Relaxed structures: Ta3Mo2

One point defect at a time was put into Ta3Mo2: Mo vacancy; H interstitial. The perfect cell has 25 atoms. Its lattice was held, and the atoms relaxed.

Ta3Mo2 (I4/mmm), relaxed in PBEsol:
{"group": "I4/mmm", "cell": {"a": 3.208, "c": 16.087}, "sites": [["Mo", "4e", 0, 0, 0.4001], ["Ta", "2a", 0, 0, 0], ["Ta", "4e", 0, 0, 0.1957]]}

Ta3Mo2 (I4/mmm), relaxed in r2SCAN+SOC:
{"group": "I4/mmm", "cell": {"a": 3.228, "c": 16.213}, "sites": [["Mo", "4e", 0, 0, 0.4], ["Ta", "2a", 0, 0, 0], ["Ta", "4e", 0, 0, 0.1952]]}

A neutral Mo vacancy in Ta3Mo2 (I4/mmm), 25-atom cell, relaxed in r2SCAN:
{"group": "I4", "cell": {"a": 7.219, "c": 16.214}, "sites": [["Mo", "2a", 0, 0, 0.5991], ["Mo", "8c", 0.0989, 0.6996, 0.2997], ["Mo", "8c", 0.1017, 0.6986, 0.1005], ["Ta", "2a", 0, 0, 0.0072], ["Ta", "2a", 0, 0, 0.2003], ["Ta", "2a", 0, 0, 0.3955], ["Ta", "8c", 0.0963, 0.7036, 0.8935], ["Ta", "8c", 0.0975, 0.7029, 0.701], ["Ta", "8c", 0.1028, 0.6991, 0.5048]]}

A neutral Mo vacancy in Ta3Mo2 (I4/mmm), 25-atom cell, relaxed in PBEsol:
{"group": "I4", "cell": {"a": 7.173, "c": 16.087}, "sites": [["Mo", "2a", 0, 0, 0.5991], ["Mo", "8c", 0.0982, 0.6996, 0.2996], ["Mo", "8c", 0.1016, 0.6986, 0.1006], ["Ta", "2a", 0, 0, 0.0067], ["Ta", "2a", 0, 0, 0.2002], ["Ta", "2a", 0, 0, 0.396], ["Ta", "8c", 0.0964, 0.704, 0.8939], ["Ta", "8c", 0.0975, 0.7034, 0.7012], ["Ta", "8c", 0.1023, 0.6991, 0.5043]]}

A neutral Mo vacancy in Ta3Mo2 (I4/mmm), 25-atom cell, relaxed in r2SCAN+SOC:
{"group": "I4", "cell": {"a": 7.218, "c": 16.213}, "sites": [["Mo", "2a", 0, 0, 0.5991], ["Mo", "8c", 0.0989, 0.6996, 0.2997], ["Mo", "8c", 0.1016, 0.6986, 0.1005], ["Ta", "2a", 0, 0, 0.0073], ["Ta", "2a", 0, 0, 0.2003], ["Ta", "2a", 0, 0, 0.3955], ["Ta", "8c", 0.0964, 0.7036, 0.8934], ["Ta", "8c", 0.0975, 0.7028, 0.701], ["Ta", "8c", 0.1027, 0.6991, 0.5048]]}

A neutral H interstitial in Ta3Mo2 (I4/mmm), 25-atom cell, relaxed in r2SCAN:
{"group": "I-4", "cell": {"a": 7.219, "c": 16.214}, "sites": [["H", "2d", 0, 0.5, 0.75], ["Mo", "4e", 0, 0, 0.4008], ["Mo", "8g", 0.0992, 0.6997, 0.0998], ["Mo", "8g", 0.1001, 0.701, 0.9007], ["Ta", "2a", 0, 0, 0], ["Ta", "4e", 0, 0, 0.1955], ["Ta", "8g", 0.1001, 0.6997, 0.5], ["Ta", "8g", 0.1004, 0.6994, 0.3047], ["Ta", "8g", 0.1032, 0.7059, 0.6938]]}

A neutral H interstitial in Ta3Mo2 (I4/mmm), 25-atom cell, relaxed in PBEsol:
{"group": "I-4", "cell": {"a": 7.173, "c": 16.087}, "sites": [["H", "2d", 0, 0.5, 0.75], ["Mo", "4e", 0, 0, 0.4009], ["Mo", "8g", 0.0991, 0.6997, 0.0996], ["Mo", "8g", 0.1001, 0.701, 0.9007], ["Ta", "2a", 0, 0, 0], ["Ta", "4e", 0, 0, 0.1959], ["Ta", "8g", 0.1001, 0.6997, 0.5001], ["Ta", "8g", 0.1005, 0.6994, 0.3043], ["Ta", "8g", 0.1033, 0.7062, 0.6941]]}

A neutral H interstitial in Ta3Mo2 (I4/mmm), 25-atom cell, relaxed in r2SCAN+SOC:
{"group": "I-4", "cell": {"a": 7.218, "c": 16.213}, "sites": [["H", "2d", 0, 0.5, 0.75], ["Mo", "4e", 0, 0, 0.4007], ["Mo", "8g", 0.0992, 0.6997, 0.0998], ["Mo", "8g", 0.1001, 0.701, 0.9007], ["Ta", "2a", 0, 0, 0], ["Ta", "4e", 0, 0, 0.1953], ["Ta", "8g", 0.1001, 0.6997, 0.5], ["Ta", "8g", 0.1004, 0.6994, 0.3048], ["Ta", "8g", 0.1032, 0.7059, 0.6937]]}
